Computed properties of TaWCN (P31m)

This crystal was built from TaNbN2 (P-6m2; itself made from TaN by substitution) by replacing 50% of the N by C in an ordered pattern, then replacing Nb by W.

We optimised the atoms and lattice with plane-wave PBEsol in VASP, keeping the symmetry. For comparison we relaxed it with the machine-learned potential PET-OMAD-S.

Computing times, on virtual CPUs of a shared server
Method | k-points | One run
PBEsol (VASP) | 8×8×6 | 3 min on 1 CPU
r2SCAN (VASP) | 8×8×6 | 7.7 min on 1 CPU
PET-OMAD-S | n/a | under 1 s on 1 CPU
One run is the wall time to compute the 12-atom cell from scratch, at fixed geometry with those k-points, plus any analysis of its bands, orbitals and charges, which differs between methods.

The density of states is a broadened average over interpolated bands, and can be 20% or more from the value at the Fermi level itself. The formation energy's elemental references include diamond-cubic C.

Property | PBEsol | PET-OMAD-S
Formation energy (eV/atom) | −0.700 | −0.685
Volume per atom (Å³) | 10.54 | 10.52
Bulk modulus (GPa) | n/a | 343
Density of states within 0.4 eV of E_F (states/eV per atom) | 0.11 | n/a

It has no band gap in PBEsol, and the states at the Fermi level are mainly Ta d and W d.

At 0 K, PET-OMAD-S finds no imaginary vibration in a supercell of 48 atoms.

The crystal is trigonal (P31m). Its primitive cell in extended XYZ format, in Å:
12
Lattice="0 5.051 0 -4.3743 -2.5255 0 0 0 5.7229" pbc="T T T"
C -2.916 -1.684 4.23
C -1.458 0.842 4.23
C 0 3.367 1.494
N 0 3.367 4.233
N -2.916 -1.684 1.487
N -1.458 0.842 1.487
W 0 0.001 2.866
W -2.915 -0.001 2.866
W -1.459 2.525 2.866
Ta 0 0.001 5.721
Ta -2.916 0 5.721
Ta -1.459 2.525 5.721